Relaxed structures: SiC

The amount of Al in SiC was varied, by putting it in place of one Si atom (site 6 of 8) in cells of 48 and 16 atoms. In each cell the atoms and the lattice relaxed.

Al substituting for Si (site 6 of 8) in SiC (R3m), 4.17% Al, relaxed in PBEsol (Quantum ESPRESSO):
48
Lattice="0.0001 -5.3446 0.0001 -4.6287 2.6724 -0.0003 1.542 -0.8903 -20.1839" pbc="T T T"
C -0.078 -3.606 -18.331
C -3.087 -3.474 -18.331
C -1.468 -0.934 -18.331
Si -1.544 -2.672 -17.663
Al -3.087 0.001 -17.662
Si -0.001 0.001 -17.663
C -1.543 -2.672 -15.76
C 0 0 -15.76
C -3.086 0 -15.676
Si -3.086 -1.776 -15.129
Si 0.004 -1.784 -15.129
Si -1.548 0.888 -15.129
C -1.536 -4.45 -13.225
C -3.086 -1.789 -13.226
C -0.006 -1.778 -13.226
Si 0.002 -3.562 -12.608
Si -1.545 -0.889 -12.608
Si -3.086 1.779 -12.608
C 0.001 -3.563 -10.706
C -1.544 -0.89 -10.706
C -3.086 1.78 -10.706
Si -3.086 -1.782 -10.091
Si 0 -1.781 -10.091
Si -1.542 0.891 -10.091
C -3.086 -1.782 -8.199
C 0 -1.781 -8.198
C -1.543 0.891 -8.199
Si -1.543 -2.672 -7.575
Si -3.086 0 -7.576
Si 0 0 -7.575
C 0 -5.344 -5.686
C -1.544 -2.672 -5.686
C -3.085 0 -5.687
Si 0 -3.562 -5.06
Si -1.542 -0.891 -5.06
Si -3.087 1.781 -5.06
C -0.001 -3.561 -3.174
C -1.542 -0.891 -3.174
C -3.088 1.781 -3.174
Si -3.086 -1.781 -2.549
Si -0.001 -1.781 -2.534
Si -1.543 0.891 -2.549
C -3.086 -1.781 -0.672
C -1.544 0.891 -0.672
C -0.001 -1.781 -0.64
Si -0.001 -5.33 -0.01
Si -1.556 -2.679 -0.01
Si -3.074 -0.007 -0.01

Al substituting for Si (site 6 of 8) in SiC (R3m), 12.5% Al, relaxed in PBEsol (Quantum ESPRESSO):
16
Lattice="-3.0837 0 0 1.5419 -2.6706 0 1.5419 0.8902 20.4795" pbc="T T T"
C 0 0 1.738
Al 0 -1.78 2.638
C 0 -1.78 4.625
Si -1.542 -0.89 5.225
C -1.542 -0.89 7.133
Si 0 0 7.758
C 0 0 9.658
Si 1.542 -0.89 10.281
C 1.542 -0.89 12.17
Si 0 -1.78 12.797
C 0 -1.78 14.685
Si 0 0 15.313
C 0 0 17.198
Si 1.542 -0.89 17.83
C 1.542 -0.89 19.713
Si 0 -1.78 20.371
